Relaxed structures: CuCr2Te4

In CuCr2Te4, one Cu atom in 4 was replaced by Fe, Ga or Bi. All runs used one cell of 28 atoms, in which the atoms and the lattice relaxed.

CuCr2Te4 (I41/amd), spin-polarized, relaxed in r2SCAN:
{"group": "I4_1/amd", "origin": 2, "cell": {"a": 7.924, "c": 11.201}, "sites": [["Cr", "8c", 0, 0, 0], ["Cu", "4b", 0, 0.25, 0.375], ["Te", "16h", 0, 0.013, 0.7564]]}

CuCr2Te4 (I41/amd), spin-polarized, relaxed in PBEsol:
{"group": "I4_1/amd", "origin": 2, "cell": {"a": 7.782, "c": 10.998}, "sites": [["Cr", "8c", 0, 0, 0], ["Cu", "4b", 0, 0.25, 0.375], ["Te", "16h", 0, 0.0137, 0.7566]]}

CuCr2Te4 (I41/amd), spin-polarized, relaxed in HSE06:
{"group": "I4_1/amd", "origin": 2, "cell": {"a": 7.939, "c": 11.214}, "sites": [["Cr", "8c", 0, 0, 0], ["Cu", "4b", 0, 0.25, 0.375], ["Te", "16h", 0, 0.0147, 0.7569]]}

Fe substituting for Cu in CuCr2Te4 (I41/amd), 1 in 4, spin-polarized, relaxed in r2SCAN:
{"group": "P-4m2", "cell": {"a": 7.959, "c": 11.243}, "sites": [["Cr", "4j", 0, 0.25, 0.123], ["Cr", "4k", 0.2533, 0.5, 0.375], ["Cu", "1b", 0.5, 0.5, 0], ["Cu", "2g", 0, 0.5, 0.7504], ["Fe", "1d", 0, 0, 0.5], ["Te", "4j", 0, 0.2367, 0.8814], ["Te", "4j", 0, 0.2655, 0.3674], ["Te", "4k", 0.2365, 0.5, 0.1311], ["Te", "4k", 0.2633, 0.5, 0.6187]]}

Fe substituting for Cu in CuCr2Te4 (I41/amd), 1 in 4, spin-polarized, relaxed in PBEsol:
{"group": "P-4m2", "cell": {"a": 7.793, "c": 11.023}, "sites": [["Cr", "4j", 0, 0.2498, 0.1235], ["Cr", "4k", 0.2526, 0.5, 0.375], ["Cu", "1b", 0.5, 0.5, 0], ["Cu", "2g", 0, 0.5, 0.7505], ["Fe", "1d", 0, 0, 0.5], ["Te", "4j", 0, 0.2361, 0.8816], ["Te", "4j", 0, 0.2615, 0.3693], ["Te", "4k", 0.2359, 0.5, 0.1324], ["Te", "4k", 0.2631, 0.5, 0.6178]]}

Fe substituting for Cu in CuCr2Te4 (I41/amd), 1 in 4, spin-polarized, relaxed in HSE06:
{"group": "P-4m2", "cell": {"a": 7.984, "c": 11.27}, "sites": [["Cr", "4j", 0, 0.25, 0.123], ["Cr", "4k", 0.2533, 0.5, 0.3748], ["Cu", "1b", 0.5, 0.5, 0], ["Cu", "2g", 0, 0.5, 0.7499], ["Fe", "1d", 0, 0, 0.5], ["Te", "4j", 0, 0.2351, 0.8821], ["Te", "4j", 0, 0.2693, 0.3652], ["Te", "4k", 0.2351, 0.5, 0.1313], ["Te", "4k", 0.2653, 0.5, 0.6182]]}

Ga substituting for Cu in CuCr2Te4 (I41/amd), 1 in 4, spin-polarized, relaxed in r2SCAN:
{"group": "P-4m2", "cell": {"a": 7.981, "c": 11.28}, "sites": [["Cr", "4j", 0, 0.2489, 0.1219], ["Cr", "4k", 0.2566, 0.5, 0.3758], ["Cu", "1b", 0.5, 0.5, 0], ["Cu", "2g", 0, 0.5, 0.751], ["Ga", "1d", 0, 0, 0.5], ["Te", "4j", 0, 0.2368, 0.8822], ["Te", "4j", 0, 0.2699, 0.3649], ["Te", "4k", 0.2362, 0.5, 0.1313], ["Te", "4k", 0.2639, 0.5, 0.6193]]}

Ga substituting for Cu in CuCr2Te4 (I41/amd), 1 in 4, spin-polarized, relaxed in PBEsol:
{"group": "P-4m2", "cell": {"a": 7.843, "c": 11.084}, "sites": [["Cr", "4j", 0, 0.2491, 0.1211], ["Cr", "4k", 0.2571, 0.5, 0.3755], ["Cu", "1b", 0.5, 0.5, 0], ["Cu", "2g", 0, 0.5, 0.7505], ["Ga", "1d", 0, 0, 0.5], ["Te", "4j", 0, 0.236, 0.8818], ["Te", "4j", 0, 0.2733, 0.3627], ["Te", "4k", 0.2353, 0.5, 0.1314], ["Te", "4k", 0.2637, 0.5, 0.6184]]}

Ga substituting for Cu in CuCr2Te4 (I41/amd), 1 in 4, spin-polarized, relaxed in HSE06:
{"group": "P-4m2", "cell": {"a": 7.988, "c": 11.292}, "sites": [["Cr", "4j", 0, 0.2485, 0.1227], ["Cr", "4k", 0.256, 0.5, 0.3765], ["Cu", "1b", 0.5, 0.5, 0], ["Cu", "2g", 0, 0.5, 0.751], ["Ga", "1d", 0, 0, 0.5], ["Te", "4j", 0, 0.2356, 0.8837], ["Te", "4j", 0, 0.2697, 0.3654], ["Te", "4k", 0.2346, 0.5, 0.1328], ["Te", "4k", 0.2661, 0.5, 0.619]]}

Bi substituting for Cu in CuCr2Te4 (I41/amd), 1 in 4, spin-polarized, relaxed in r2SCAN:
{"group": "P-4m2", "cell": {"a": 8.086, "c": 11.435}, "sites": [["Bi", "1d", 0, 0, 0.5], ["Cr", "4j", 0, 0.2519, 0.1146], ["Cr", "4k", 0.2626, 0.5, 0.3704], ["Cu", "1b", 0.5, 0.5, 0], ["Cu", "2g", 0, 0.5, 0.7486], ["Te", "4j", 0, 0.2339, 0.8786], ["Te", "4j", 0, 0.292, 0.3492], ["Te", "4k", 0.2372, 0.5, 0.1262], ["Te", "4k", 0.2622, 0.5, 0.6153]]}

Bi substituting for Cu in CuCr2Te4 (I41/amd), 1 in 4, spin-polarized, relaxed in PBEsol:
{"group": "P-4m2", "cell": {"a": 7.931, "c": 11.254}, "sites": [["Bi", "1d", 0, 0, 0.5], ["Cr", "4j", 0, 0.2511, 0.1123], ["Cr", "4k", 0.2625, 0.5, 0.3693], ["Cu", "1b", 0.5, 0.5, 0], ["Cu", "2g", 0, 0.5, 0.7464], ["Te", "4j", 0, 0.2339, 0.8773], ["Te", "4j", 0, 0.2932, 0.3458], ["Te", "4k", 0.236, 0.5, 0.126], ["Te", "4k", 0.2621, 0.5, 0.6131]]}

Bi substituting for Cu in CuCr2Te4 (I41/amd), 1 in 4, spin-polarized, relaxed in HSE06:
{"group": "P-4m2", "cell": {"a": 8.104, "c": 11.432}, "sites": [["Bi", "1d", 0, 0, 0.5], ["Cr", "4j", 0, 0.2514, 0.1156], ["Cr", "4k", 0.2629, 0.5, 0.3716], ["Cu", "1b", 0.5, 0.5, 0], ["Cu", "2g", 0, 0.5, 0.7491], ["Te", "4j", 0, 0.2317, 0.8799], ["Te", "4j", 0, 0.2924, 0.3511], ["Te", "4k", 0.2351, 0.5, 0.128], ["Te", "4k", 0.2644, 0.5, 0.6153]]}
